Relaxed structures: Cu2SiS3

In Cu2SiS3, every Cu atom was replaced by Li or Au. Each began in the structure of Cu2SiS3, and the atoms and the lattice relaxed within its symmetry.

Cu2SiS3 (Cc), relaxed in LDA (GPAW):
{"group": "Cc", "cell": {"a": 6.222, "b": 10.912, "c": 6.223, "beta": 108.71}, "sites": [["Cu", "4a", 0.0017, 0.0859, 0], ["Cu", "4a", 0.0027, 0.2559, 0.4987], ["S", "4a", 0.3788, 0.4149, 0.1199], ["S", "4a", 0.3829, 0.2423, 0.6209], ["S", "4a", 0.3853, 0.0774, 0.1421], ["Si", "4a", 0.0228, 0.4142, 0.0208]]}

Cu2SiS3 (Cc), relaxed in optB88-vdW (VASP):
{"group": "Cc", "cell": {"a": 6.357, "b": 11.204, "c": 6.347, "beta": 108.26}, "sites": [["Cu", "4a", 0.4979, 0.245, 0.0021], ["Cu", "4a", 0.4997, 0.4125, 0.4997], ["S", "4a", 0.111, 0.4244, 0.3538], ["S", "4a", 0.1155, 0.2614, 0.8813], ["S", "4a", 0.1257, 0.0844, 0.3821], ["Si", "4a", 0.4759, 0.0848, 0.4784]]}

Cu2SiS3 (Cc), relaxed in r2SCAN-L (VASP):
{"group": "Cc", "cell": {"a": 6.318, "b": 11.141, "c": 6.291, "beta": 108.16}, "sites": [["Cu", "4a", 0.4969, 0.2448, 0.001], ["Cu", "4a", 0.4989, 0.4124, 0.499], ["S", "4a", 0.1109, 0.4249, 0.3537], ["S", "4a", 0.1152, 0.2622, 0.882], ["S", "4a", 0.1276, 0.0843, 0.383], ["Si", "4a", 0.4763, 0.0845, 0.4789]]}

Cu2SiS3 (Cc), relaxed in HSEsol+SOC (our DFT code):
{"group": "Cc", "cell": {"a": 6.28, "b": 11.081, "c": 6.243, "beta": 108.09}, "sites": [["Cu", "4a", 0.4977, 0.2449, 0.0014], ["Cu", "4a", 0.499, 0.4118, 0.4992], ["S", "4a", 0.1103, 0.4253, 0.3526], ["S", "4a", 0.1159, 0.2625, 0.8823], ["S", "4a", 0.1272, 0.084, 0.3834], ["Si", "4a", 0.4758, 0.0843, 0.4787]]}

Li2SiS3 (Cc), relaxed in HSEsol+SOC (our DFT code):
{"group": "Cc", "cell": {"a": 6.422, "b": 11.824, "c": 6.164, "beta": 103.38}, "sites": [["Li", "4a", 0.0069, 0.0938, 0.0032], ["Li", "4a", 0.4913, 0.2488, 0.9967], ["S", "4a", 0.1011, 0.4331, 0.3379], ["S", "4a", 0.113, 0.2743, 0.885], ["S", "4a", 0.1418, 0.0808, 0.399], ["Si", "4a", 0.4717, 0.0813, 0.4759]]}

Au2SiS3 (Cc), relaxed in r2SCAN (our DFT code):
{"group": "Cc", "cell": {"a": 6.484, "b": 12.977, "c": 6.334, "beta": 93.12}, "sites": [["Au", "4a", 0.0496, 0.3088, 0.4835], ["Au", "4a", 0.074, 0.1721, 0.1247], ["S", "4a", 0.077, 0.4532, 0.259], ["S", "4a", 0.0914, 0.2913, 0.8551], ["S", "4a", 0.1062, 0.0747, 0.432], ["Si", "4a", 0.4276, 0.0747, 0.4432]]}

Au2SiS3 (Cc), relaxed in optB88-vdW (VASP):
{"group": "Cc", "cell": {"a": 6.329, "b": 12.833, "c": 6.386, "beta": 93.07}, "sites": [["Au", "4a", 0.4381, 0.3362, 0.3768], ["Au", "4a", 0.4461, 0.1943, 0.0197], ["S", "4a", 0.4016, 0.4314, 0.0613], ["S", "4a", 0.4083, 0.0459, 0.2434], ["S", "4a", 0.4102, 0.2134, 0.6454], ["Si", "4a", 0.0698, 0.4258, 0.0558]]}

Au2SiS3 (Cc), relaxed in r2SCAN-L (VASP):
{"group": "Cc", "cell": {"a": 6.446, "b": 13.0, "c": 6.348, "beta": 93.14}, "sites": [["Au", "4a", 0.0523, 0.3095, 0.4823], ["Au", "4a", 0.0682, 0.1694, 0.125], ["S", "4a", 0.0818, 0.4553, 0.2556], ["S", "4a", 0.0897, 0.2911, 0.8566], ["S", "4a", 0.1057, 0.0719, 0.4349], ["Si", "4a", 0.428, 0.0741, 0.4431]]}

Au2SiS3 (Cc), relaxed in r2SCAN+rVV10 (our DFT code):
{"group": "Cc", "cell": {"a": 6.263, "b": 12.664, "c": 6.334, "beta": 92.85}, "sites": [["Au", "4a", 0.4367, 0.3367, 0.3767], ["Au", "4a", 0.446, 0.1948, 0.0195], ["S", "4a", 0.4009, 0.4309, 0.0608], ["S", "4a", 0.4091, 0.0471, 0.2428], ["S", "4a", 0.4131, 0.215, 0.6471], ["Si", "4a", 0.0684, 0.4256, 0.0556]]}

Au2SiS3 (Cc), relaxed in HSE06 (our DFT code):
{"group": "Cc", "cell": {"a": 6.852, "b": 13.104, "c": 6.36, "beta": 92.83}, "sites": [["Au", "4a", 0.0406, 0.3056, 0.4855], ["Au", "4a", 0.0945, 0.18, 0.1229], ["S", "4a", 0.0526, 0.4515, 0.2627], ["S", "4a", 0.0966, 0.2985, 0.8553], ["S", "4a", 0.1188, 0.0839, 0.4273], ["Si", "4a", 0.4227, 0.076, 0.4438]]}

Au2SiS3 (Cc), relaxed in HSEsol+SOC (our DFT code):
{"group": "Cc", "cell": {"a": 6.439, "b": 12.554, "c": 6.335, "beta": 92.93}, "sites": [["Au", "4a", 0.0408, 0.2968, 0.481], ["Au", "4a", 0.0835, 0.1683, 0.1189], ["S", "4a", 0.0727, 0.4486, 0.2658], ["S", "4a", 0.095, 0.2897, 0.8515], ["S", "4a", 0.105, 0.0762, 0.433], ["Si", "4a", 0.4288, 0.0749, 0.4474]]}
